Relaxed structures: In2Ga2P3Sb

In In2Ga2P3Sb, one P atom in 12 (site 1 of 3) was replaced by Si or Ge. All runs used one cell of 32 atoms, in which the atoms and the lattice relaxed.

In2Ga2P3Sb (P3m1), relaxed in r2SCAN (our DFT code):
{"group": "P3m1", "cell": {"a": 4.108, "c": 13.728}, "sites": [["Ga", "1a", 0, 0, 0.2687], ["Ga", "1a", 0, 0, 0.7434], ["In", "1c", "2/3", "1/3", 0.5051], ["In", "1c", "2/3", "1/3", 0.9783], ["P", "1a", 0, 0, 0.5703], ["P", "1c", "2/3", "1/3", 0.3174], ["P", "1c", "2/3", "1/3", 0.7937], ["Sb", "1a", 0, 0, 0.075]]}

In2Ga2P3Sb (P3m1), relaxed in PBEsol (our DFT code):
{"group": "P3m1", "cell": {"a": 4.09, "c": 13.658}, "sites": [["Ga", "1a", 0, 0, 0.2692], ["Ga", "1a", 0, 0, 0.7438], ["In", "1b", "1/3", "2/3", 0.505], ["In", "1b", "1/3", "2/3", 0.9781], ["P", "1a", 0, 0, 0.5702], ["P", "1b", "1/3", "2/3", 0.3173], ["P", "1b", "1/3", "2/3", 0.7934], ["Sb", "1a", 0, 0, 0.0752]]}

In2Ga2P3Sb (P3m1), relaxed in MS-B86bl (VASP):
{"group": "P3m1", "cell": {"a": 4.138, "c": 13.792}, "sites": [["Ga", "1a", 0, 0, 0.2693], ["Ga", "1a", 0, 0, 0.7441], ["In", "1c", "2/3", "1/3", 0.5048], ["In", "1c", "2/3", "1/3", 0.9788], ["P", "1a", 0, 0, 0.5699], ["P", "1c", "2/3", "1/3", 0.317], ["P", "1c", "2/3", "1/3", 0.7937], ["Sb", "1a", 0, 0, 0.0743]]}

In2Ga2P3Sb (P3m1), relaxed in r2SCAN+SOC (our DFT code):
{"group": "P3m1", "cell": {"a": 4.107, "c": 13.722}, "sites": [["Ga", "1a", 0, 0, 0.2568], ["Ga", "1a", 0, 0, 0.7319], ["In", "1c", "2/3", "1/3", 0.021], ["In", "1c", "2/3", "1/3", 0.4951], ["P", "1a", 0, 0, 0.4298], ["P", "1c", "2/3", "1/3", 0.2058], ["P", "1c", "2/3", "1/3", 0.6825], ["Sb", "1a", 0, 0, 0.9252]]}

Si substituting for P (site 1 of 3) in In2Ga2P3Sb (P3m1), 1 in 12, relaxed in r2SCAN (our DFT code):
{"group": "P3m1", "cell": {"a": 8.178, "c": 13.861}, "sites": [["Ga", "1a", 0, 0, 0.2594], ["Ga", "1a", 0, 0, 0.7296], ["Ga", "3d", 0.0002, 0.5001, 0.7296], ["Ga", "3d", 0.5013, 0.0026, 0.26], ["In", "1b", "1/3", "2/3", 0.027], ["In", "1b", "1/3", "2/3", 0.4907], ["In", "3d", 0.3286, 0.1643, 0.4944], ["In", "3d", 0.3361, 0.168, 0.0234], ["P", "1b", "1/3", "2/3", 0.2088], ["P", "1b", "1/3", "2/3", 0.6791], ["P", "3d", 0.3343, 0.1671, 0.2047], ["P", "3d", 0.3352, 0.1676, 0.6821], ["P", "3d", 0.5017, 0.0034, 0.4304], ["Sb", "1a", 0, 0, 0.924], ["Sb", "3d", 0.0032, 0.5016, 0.9231], ["Si", "1a", 0, 0, 0.4297]]}

Si substituting for P (site 1 of 3) in In2Ga2P3Sb (P3m1), 1 in 12, relaxed in PBEsol (our DFT code):
{"group": "P3m1", "cell": {"a": 8.143, "c": 13.79}, "sites": [["Ga", "1a", 0, 0, 0.2588], ["Ga", "1a", 0, 0, 0.7285], ["Ga", "3d", 0.0005, 0.5003, 0.7283], ["Ga", "3d", 0.5014, 0.0029, 0.26], ["In", "1b", "1/3", "2/3", 0.0285], ["In", "1b", "1/3", "2/3", 0.4906], ["In", "3d", 0.3288, 0.1644, 0.495], ["In", "3d", 0.3369, 0.1684, 0.0237], ["P", "1b", "1/3", "2/3", 0.2103], ["P", "1b", "1/3", "2/3", 0.6788], ["P", "3d", 0.3342, 0.1671, 0.2052], ["P", "3d", 0.335, 0.1675, 0.6823], ["P", "3d", 0.5019, 0.0038, 0.4309], ["Sb", "1a", 0, 0, 0.9235], ["Sb", "3d", 0.0044, 0.5022, 0.9224], ["Si", "1a", 0, 0, 0.4298]]}

Si substituting for P (site 1 of 3) in In2Ga2P3Sb (P3m1), 1 in 12, relaxed in MS-B86bl (VASP):
{"group": "P3m1", "cell": {"a": 8.225, "c": 13.934}, "sites": [["Ga", "1a", 0, 0, 0.2612], ["Ga", "1a", 0, 0, 0.7295], ["Ga", "3d", 0.5, 0, 0.7302], ["Ga", "3d", 0.5011, 0.0022, 0.2591], ["In", "1b", "1/3", "2/3", 0.0258], ["In", "1b", "1/3", "2/3", 0.4903], ["In", "3d", 0.3299, 0.165, 0.4944], ["In", "3d", 0.3349, 0.1674, 0.0233], ["P", "1b", "1/3", "2/3", 0.2078], ["P", "1b", "1/3", "2/3", 0.6792], ["P", "3d", 0.3335, 0.1668, 0.2047], ["P", "3d", 0.3355, 0.1678, 0.6822], ["P", "3d", 0.5016, 0.0032, 0.43], ["Sb", "1a", 0, 0, 0.924], ["Sb", "3d", 0.0023, 0.5012, 0.9238], ["Si", "1a", 0, 0, 0.4314]]}

Si substituting for P (site 1 of 3) in In2Ga2P3Sb (P3m1), 1 in 12, relaxed in HSE06 (our DFT code):
{"group": "P3m1", "cell": {"a": 8.173, "c": 13.862}, "sites": [["Ga", "1a", 0, 0, 0.2593], ["Ga", "1a", 0, 0, 0.7299], ["Ga", "3d", 0.0001, 0.5001, 0.7301], ["Ga", "3d", 0.5014, 0.0028, 0.2599], ["In", "1b", "1/3", "2/3", 0.0269], ["In", "1b", "1/3", "2/3", 0.4904], ["In", "3d", 0.3287, 0.1644, 0.4941], ["In", "3d", 0.336, 0.168, 0.0231], ["P", "1b", "1/3", "2/3", 0.2085], ["P", "1b", "1/3", "2/3", 0.6789], ["P", "3d", 0.3342, 0.1671, 0.2043], ["P", "3d", 0.3351, 0.1675, 0.682], ["P", "3d", 0.5017, 0.0034, 0.4308], ["Sb", "1a", 0, 0, 0.9244], ["Sb", "3d", 0.0032, 0.5016, 0.9236], ["Si", "1a", 0, 0, 0.4301]]}

Ge substituting for P (site 1 of 3) in In2Ga2P3Sb (P3m1), 1 in 12, relaxed in r2SCAN (our DFT code):
{"group": "P3m1", "cell": {"a": 8.186, "c": 13.871}, "sites": [["Ga", "1a", 0, 0, 0.2576], ["Ga", "1a", 0, 0, 0.7298], ["Ga", "3d", 0.0003, 0.5002, 0.7301], ["Ga", "3d", 0.5013, 0.0026, 0.2597], ["Ge", "1a", 0, 0, 0.4296], ["In", "1b", "1/3", "2/3", 0.0271], ["In", "1b", "1/3", "2/3", 0.4909], ["In", "3d", 0.3315, 0.1657, 0.4952], ["In", "3d", 0.3364, 0.1682, 0.023], ["P", "1b", "1/3", "2/3", 0.2088], ["P", "1b", "1/3", "2/3", 0.6791], ["P", "3d", 0.3347, 0.1673, 0.2042], ["P", "3d", 0.3355, 0.1678, 0.6826], ["P", "3d", 0.5015, 0.003, 0.4301], ["Sb", "1a", 0, 0, 0.9241], ["Sb", "3d", 0.0037, 0.5019, 0.9233]]}

Ge substituting for P (site 1 of 3) in In2Ga2P3Sb (P3m1), 1 in 12, relaxed in PBEsol (our DFT code):
{"group": "P3m1", "cell": {"a": 8.152, "c": 13.803}, "sites": [["Ga", "1a", 0, 0, 0.2568], ["Ga", "1a", 0, 0, 0.7286], ["Ga", "3d", 0.0008, 0.5004, 0.7287], ["Ga", "3d", 0.5015, 0.003, 0.2597], ["Ge", "1a", 0, 0, 0.4297], ["In", "1b", "1/3", "2/3", 0.0288], ["In", "1b", "1/3", "2/3", 0.4908], ["In", "3d", 0.3318, 0.1659, 0.4958], ["In", "3d", 0.3374, 0.1687, 0.0232], ["P", "1b", "1/3", "2/3", 0.2104], ["P", "1b", "1/3", "2/3", 0.6788], ["P", "3d", 0.3346, 0.1673, 0.2047], ["P", "3d", 0.3354, 0.1677, 0.6829], ["P", "3d", 0.5017, 0.0034, 0.4306], ["Sb", "1a", 0, 0, 0.9236], ["Sb", "3d", 0.0051, 0.5026, 0.9225]]}

Ge substituting for P (site 1 of 3) in In2Ga2P3Sb (P3m1), 1 in 12, relaxed in r2SCAN+SOC (our DFT code):
{"group": "P3m1", "cell": {"a": 8.185, "c": 13.862}, "sites": [["Ga", "1a", 0, 0, 0.2576], ["Ga", "1a", 0, 0, 0.7298], ["Ga", "3d", 0.0003, 0.5002, 0.7302], ["Ga", "3d", 0.5013, 0.0026, 0.2597], ["Ge", "1a", 0, 0, 0.4297], ["In", "1b", "1/3", "2/3", 0.027], ["In", "1b", "1/3", "2/3", 0.4909], ["In", "3d", 0.3315, 0.1657, 0.4952], ["In", "3d", 0.3364, 0.1682, 0.0229], ["P", "1b", "1/3", "2/3", 0.2088], ["P", "1b", "1/3", "2/3", 0.6792], ["P", "3d", 0.3346, 0.1673, 0.2042], ["P", "3d", 0.3355, 0.1678, 0.6826], ["P", "3d", 0.5015, 0.003, 0.4302], ["Sb", "1a", 0, 0, 0.9241], ["Sb", "3d", 0.0036, 0.5018, 0.9234]]}

Ge substituting for P (site 1 of 3) in In2Ga2P3Sb (P3m1), 1 in 12, relaxed in HSE06 (our DFT code):
{"group": "P3m1", "cell": {"a": 8.181, "c": 13.868}, "sites": [["Ga", "1a", 0, 0, 0.2578], ["Ga", "1a", 0, 0, 0.7299], ["Ga", "3d", 0.0003, 0.5001, 0.7306], ["Ga", "3d", 0.5015, 0.0029, 0.2598], ["Ge", "1a", 0, 0, 0.4303], ["In", "1b", "1/3", "2/3", 0.0272], ["In", "1b", "1/3", "2/3", 0.4903], ["In", "3d", 0.3314, 0.1657, 0.4946], ["In", "3d", 0.3363, 0.1682, 0.0228], ["P", "1b", "1/3", "2/3", 0.2086], ["P", "1b", "1/3", "2/3", 0.6789], ["P", "3d", 0.3346, 0.1673, 0.2038], ["P", "3d", 0.3355, 0.1678, 0.6824], ["P", "3d", 0.5016, 0.0032, 0.4306], ["Sb", "1a", 0, 0, 0.9244], ["Sb", "3d", 0.0037, 0.5019, 0.9238]]}
